Relaxed structures: GeSi5

Shear strain was applied to GeSi5 between [100] and [001]. The strain is the decrease of the right angle between them, in hundredths of a radian. Indices refer to the conventional cell of the ordered crystal (Imm2). On the cubic axes of the simpler crystal in which Si and Ge aren't told apart, [001] is of the type <100> and [100] is of the type <110>. Only the atoms relaxed in the strained cells.

GeSi5 (Imm2), +1.2% shear strain between [100] and [001], relaxed in r2SCAN (VASP):
{"group": "Cm", "cell": {"a": 6.665, "b": 11.609, "c": 3.872, "beta": 124.83}, "sites": [["Ge", "2a", 0.2499, 0.5, 0.2485], ["Si", "2a", 0.4934, 0, 0.4943], ["Si", "4b", 0.0034, 0.169, 0.5045], ["Si", "4b", 0.25, 0.1671, 0.2491]]}

GeSi5 (Imm2), +1.2% shear strain between [100] and [001], relaxed in PBEsol (GPAW):
{"group": "Cm", "cell": {"a": 6.671, "b": 11.618, "c": 3.876, "beta": 124.84}, "sites": [["Ge", "2a", 0.25, 0, 0.7514], ["Si", "2a", 0.0073, 0.5, 0.5063], ["Si", "4b", 0.2501, 0.3329, 0.7511], ["Si", "4b", 0.4962, 0.3307, 0.495]]}

GeSi5 (Imm2), +1.2% shear strain between [100] and [001], relaxed in PBE (CP2K):
{"group": "Cm", "cell": {"a": 6.712, "b": 11.689, "c": 3.899, "beta": 124.82}, "sites": [["Ge", "2a", 0.2501, 0, 0.7513], ["Si", "2a", 0.0087, 0.5, 0.5078], ["Si", "4b", 0.25, 0.3328, 0.7509], ["Si", "4b", 0.4956, 0.3302, 0.4945]]}

GeSi5 (Imm2), +2.4% shear strain between [100] and [001], relaxed in r2SCAN (VASP):
{"group": "Cm", "cell": {"a": 6.627, "b": 11.609, "c": 3.872, "beta": 124.37}, "sites": [["Ge", "2a", 0.2499, 0.5, 0.2472], ["Si", "2a", 0.4933, 0, 0.4952], ["Si", "4b", 0.0034, 0.169, 0.5056], ["Si", "4b", 0.25, 0.1671, 0.2482]]}

GeSi5 (Imm2), +2.4% shear strain between [100] and [001], relaxed in PBEsol (GPAW):
{"group": "Cm", "cell": {"a": 6.633, "b": 11.618, "c": 3.876, "beta": 124.38}, "sites": [["Ge", "2a", 0.25, 0.5, 0.2472], ["Si", "2a", 0.4926, 0, 0.4947], ["Si", "4b", 0.0037, 0.1693, 0.5061], ["Si", "4b", 0.2499, 0.1671, 0.2479]]}

GeSi5 (Imm2), +2.4% shear strain between [100] and [001], relaxed in PBE (CP2K):
{"group": "Cm", "cell": {"a": 6.674, "b": 11.689, "c": 3.899, "beta": 124.36}, "sites": [["Ge", "2a", 0.25, 0, 0.7526], ["Si", "2a", 0.0088, 0.5, 0.507], ["Si", "4b", 0.25, 0.3328, 0.7518], ["Si", "4b", 0.4956, 0.3302, 0.4934]]}

GeSi5 (Imm2), +3.6% shear strain between [100] and [001], relaxed in r2SCAN (VASP):
{"group": "Cm", "cell": {"a": 6.589, "b": 11.609, "c": 3.873, "beta": 123.91}, "sites": [["Ge", "2a", 0.25, 0.5, 0.2459], ["Si", "2a", 0.4932, 0, 0.496], ["Si", "4b", 0.0033, 0.169, 0.5067], ["Si", "4b", 0.2501, 0.1671, 0.2474]]}

GeSi5 (Imm2), +3.6% shear strain between [100] and [001], relaxed in PBEsol (GPAW):
{"group": "Cm", "cell": {"a": 6.595, "b": 11.618, "c": 3.877, "beta": 123.92}, "sites": [["Ge", "2a", 0.2499, 0, 0.7541], ["Si", "2a", 0.0075, 0.5, 0.5043], ["Si", "4b", 0.25, 0.3329, 0.753], ["Si", "4b", 0.4963, 0.3307, 0.4928]]}

GeSi5 (Imm2), +3.6% shear strain between [100] and [001], relaxed in PBE (CP2K):
{"group": "Cm", "cell": {"a": 6.636, "b": 11.689, "c": 3.899, "beta": 123.9}, "sites": [["Ge", "2a", 0.2499, 0, 0.7538], ["Si", "2a", 0.0089, 0.5, 0.5062], ["Si", "4b", 0.2499, 0.3328, 0.7526], ["Si", "4b", 0.4957, 0.3302, 0.4924]]}
